Relaxed structures: NaYbO2

In NaYbO2, every Yb atom was replaced by Sc, Y or Er. Each began in the structure of NaYbO2, and the atoms and the lattice relaxed within its symmetry.

NaYbO2 (R-3m), relaxed in r2SCAN+rVV10 (VASP):
{"group": "R-3m", "cell": {"a": 3.308, "c": 16.244}, "sites": [["Na", "3a", 0, 0, 0], ["O", "6c", 0, 0, 0.2373], ["Yb", "3b", 0, 0, 0.5]]}

NaScO2 (R-3m), relaxed in HSE06 (VASP):
{"group": "R-3m", "cell": {"a": 3.163, "c": 16.281}, "sites": [["Na", "3a", 0, 0, 0], ["O", "6c", 0, 0, 0.2343], ["Sc", "3b", 0, 0, 0.5]]}

NaScO2 (R-3m), relaxed in r2SCAN+rVV10 (VASP):
{"group": "R-3m", "cell": {"a": 3.156, "c": 16.09}, "sites": [["Na", "3a", 0, 0, 0], ["O", "6c", 0, 0, 0.2356], ["Sc", "3b", 0, 0, 0.5]]}

NaYO2 (R-3m), relaxed in HSE06 (VASP):
{"group": "R-3m", "cell": {"a": 3.397, "c": 16.57}, "sites": [["Na", "3a", 0, 0, 0], ["O", "6c", 0, 0, 0.2368], ["Y", "3b", 0, 0, 0.5]]}

NaYO2 (R-3m), relaxed in r2SCAN (VASP):
{"group": "R-3m", "cell": {"a": 3.402, "c": 16.458}, "sites": [["Na", "3a", 0, 0, 0], ["O", "6c", 0, 0, 0.2379], ["Y", "3b", 0, 0, 0.5]]}

NaYO2 (R-3m), relaxed in r2SCAN+rVV10 (VASP):
{"group": "R-3m", "cell": {"a": 3.393, "c": 16.328}, "sites": [["Na", "3a", 0, 0, 0], ["O", "6c", 0, 0, 0.2384], ["Y", "3b", 0, 0, 0.5]]}

NaScO2 (R-3m), held on the lattice of NaYbO2, relaxed in HSE06 (VASP):
{"group": "R-3m", "cell": {"a": 3.316, "c": 16.484}, "sites": [["Na", "3a", 0, 0, 0], ["O", "6c", 0, 0, 0.2315], ["Sc", "3b", 0, 0, 0.5]]}

NaScO2 (R-3m), held on the lattice of NaYbO2, relaxed in PBEsol (VASP):
{"group": "R-3m", "cell": {"a": 3.309, "c": 16.436}, "sites": [["Na", "3a", 0, 0, 0], ["O", "6c", 0, 0, 0.2315], ["Sc", "3b", 0, 0, 0.5]]}

NaScO2 (R-3m), held on the lattice of NaYbO2, relaxed in r2SCAN (VASP):
{"group": "R-3m", "cell": {"a": 3.316, "c": 16.365}, "sites": [["Na", "3a", 0, 0, 0], ["O", "6c", 0, 0, 0.2324], ["Sc", "3b", 0, 0, 0.5]]}

NaScO2 (R-3m), held on the lattice of NaYbO2, relaxed in r2SCAN+rVV10 (VASP):
{"group": "R-3m", "cell": {"a": 3.308, "c": 16.244}, "sites": [["Na", "3a", 0, 0, 0], ["O", "6c", 0, 0, 0.2329], ["Sc", "3b", 0, 0, 0.5]]}
